CaHgH3F (Amm2)

This crystal was built from MgHgH3F (Amm2; itself made from MgH2 by substitution) by replacing Mg by Ca.

PBE+D3(BJ): plane-wave DFT, gave the structure

Computing times, on virtual CPUs of a shared Intel Xeon (Granite Rapids) server
Method | k-points | One run
PBE+D3(BJ) | 13×8×8 | 20 s on 1 CPU
r2SCAN | 13×8×8 | 3.6 min on 1 CPU
One run is the wall time to compute the 6-atom cell from scratch, at fixed geometry with those k-points, plus any analysis of its bands, orbitals and charges, which differs between methods.

A machine-learned potential finds that this structure, once disturbed, distorts and gains at least 167 meV per atom. The density of states is a broadened average over interpolated bands, and can be 20% or more from the value at the Fermi level itself.

data_CaHgH3F
_symmetry_space_group_name_H-M 'Amm2'
_symmetry_Int_Tables_number 38
_cell_length_a 3.366
_cell_length_b 6.921
_cell_length_c 7.457
_cell_angle_alpha 90
_cell_angle_beta 90
_cell_angle_gamma 90
loop_
_atom_site_label
_atom_site_fract_x
_atom_site_fract_y
_atom_site_fract_z
H1 0 0 0.7127
H2 0.5 0.1735 0.0099
F1 0 0 0.3186
Ca1 0.5 0 0.4933
Hg1 0 0 0.9554

Formation energy (eV/atom): PBE+D3(BJ) gives −0.686
Volume per atom (Å³): PBE+D3(BJ) gives 14.48
Density of states at E_F (states/eV per atom): PBE+D3(BJ) gives 0.15
Highest phonon at Γ (cm⁻¹): PBE+D3(BJ) gives 1400

It has no band gap in PBE+D3(BJ), and the states at the Fermi level are mainly Hg s and H s.

At 0 K, PBE+D3(BJ) finds it unstable, with imaginary vibration at the zone centre (down to 1420i cm⁻¹).